Relaxed structures: Y3SiN

In Y3SiN, every Y atom was replaced by In, La, Er or Lu. Each began in the structure of Y3SiN, and the atoms and the lattice relaxed within its symmetry.

Y3SiN (Cmcm), relaxed in PBEsol (VASP):
{"group": "Cmcm", "cell": {"a": 3.627, "b": 12.038, "c": 9.234}, "sites": [["N", "4a", 0, 0, 0], ["Si", "4c", 0, 0.2552, 0.75], ["Y", "4c", 0, 0.0559, 0.25], ["Y", "8f", 0, 0.3723, 0.0515]]}

Lu3SiN (Cmcm), held on the lattice of Y3SiN, relaxed in PBEsol (VASP):
{"group": "Cmcm", "cell": {"a": 3.627, "b": 12.038, "c": 9.234}, "sites": [["Lu", "4c", 0, 0.0539, 0.75], ["Lu", "8f", 0, 0.3745, 0.5529], ["N", "4a", 0, 0, 0], ["Si", "4c", 0, 0.2557, 0.25]]}
